Orthorhombic Au9Cu2Ag from first principles

This crystal was built from Au3Cu (Pmmm) by replacing 33.3% of the Cu by Ag in an ordered pattern.

Structure relaxed by PBEsol in a DFT program. Relaxed separately: the hybrid HSE06, the machine-learned potential PET-OMat-S and r2SCAN.

Computing times, on virtual CPUs of a shared AMD EPYC server
Method | k-points | One run
PBEsol | 9×9×5 | 2.1 min on 1 CPU
r2SCAN | 9×9×5 | 52 s on 2 CPUs
HSE06 | 9×9×5 | 74 s on 16 CPUs
HISS | 9×9×5 | 83 s on 16 CPUs
PET-OMat-S | n/a | under 1 s on 1 CPU
One run is the wall time to compute the 12-atom cell from scratch, at fixed geometry with those k-points, plus any analysis of its bands, orbitals and charges, which differs between methods.

PBEsol: This metal's shear constants change too much with the k-mesh or smearing to give. HSE06 tends to make a metal's bands too wide and its moments too large, so a GGA is often nearer to measurement. The density of states is a broadened average over interpolated bands, and can be 20% or more from the value at the Fermi level itself. The k-mesh alone can make changes of about 3% in the density of states, so its trend here is hardly resolved.

The crystal is orthorhombic (Cmmm). Its primitive cell in POSCAR format:
Au9Cu2Ag
1.0
2.8099 2.8099 0
-5.7106 2.9007 0
0 0 7.9753
Ag Cu Au
1 2 9
Direct
0 0 0
0.3315 0.6629 0
0.6685 0.3371 0
0 0 0.5
0.3327 0.6655 0.5
0.6673 0.3345 0.5
0.5 0 0.2412
0.8307 0.6614 0.2319
0.1693 0.3386 0.2319
0.5 0 0.7588
0.8307 0.6614 0.7681
0.1693 0.3386 0.7681

Method | Formation energy (eV/atom) | Volume per atom (Å³) | Bulk modulus (GPa) | Density of states within 0.4 eV of E_F (states/eV per atom)
PBEsol | −0.015 | 16.08 | 168 | 0.27
HSE06 | −0.025 | 16.69 | n/a | 0.23
PET-OMat-S | −0.022 | 16.95 | 128 | n/a
r2SCAN | −0.018 | 16.56 | 148 | 0.26

It has no band gap in PBEsol. It has none in HSE06 or HISS either.

At 0 K, PBEsol finds no imaginary vibration at the zone centre. Its PBEsol energy of mixing from Au3Cu and Au3Ag in the P4/mmm structure is +17 meV/atom.